Ag5In2 (Cccm)

The starting structure is a calculated one from the Alexandria database (agm005531329).

Method
The geometry is from r2SCAN (our DFT code, 500 eV cutoff) under symmetry constraints. Values from PBEsol (our DFT code), the machine-learned potential PET-OMat-S and r2SCAN+rVV10 (our DFT code) follow a separate relaxation.

Computing times, on virtual CPUs of a shared AMD EPYC server
Method | k-points | One run
r2SCAN (our DFT code) | 5×5×5 | 79 s on 1 CPU
r2SCAN (VASP) | 5×5×5 | not given
PBEsol (our DFT code) | 5×5×5 | 69 s on 1 CPU
r2SCAN+rVV10 (our DFT code) | 5×5×5 | 33 s on 2 CPUs
HSE06 (our DFT code) | 5×5×5 | 69 s on 8 CPUs
PET-OMat-S | n/a | under 1 s on 1 CPU
One run is the wall time to compute the 14-atom cell from scratch, at fixed geometry with those k-points, plus any analysis of its bands, orbitals and charges, which differs between methods.

The density of states is a broadened average over interpolated bands, and can be 20% or more from the value at the Fermi level itself.

Structure
{"space_group": "Cccm (No. 66)", "abc_angstrom": [7.006, 12.711, 6.035], "angles": [90, 90, 90], "sites": [["Ag", "4a", 0, 0, 0.25], ["Ag", "8l", 0.2151, 0.6206, 0], ["Ag", "8h", 0, 0.2286, 0.25], ["In", "8l", 0.3059, 0.1046, 0]]}

Stability
At 0 K, PBEsol finds it unstable, with imaginary vibration at the zone centre (down to 30i cm⁻¹).

Properties
Formation energy (eV/atom): r2SCAN gives −0.031, PBEsol gives −0.044, PET-OMat-S gives −0.037, r2SCAN+rVV10 gives −0.035
Volume per atom (Å³): r2SCAN gives 19.20, PBEsol gives 18.55, PET-OMat-S gives 19.90, r2SCAN+rVV10 gives 18.80
Density of states within 0.4 eV of E_F (states/eV per atom): r2SCAN gives 0.30, PBEsol gives 0.31, r2SCAN+rVV10 gives 0.30
Highest phonon at Γ (cm⁻¹): PBEsol gives 172, PET-OMat-S gives 149

It has no band gap in r2SCAN. It has none in HSE06 either. r2SCAN-L in the program VASP has no result, as it failed a test of convergence.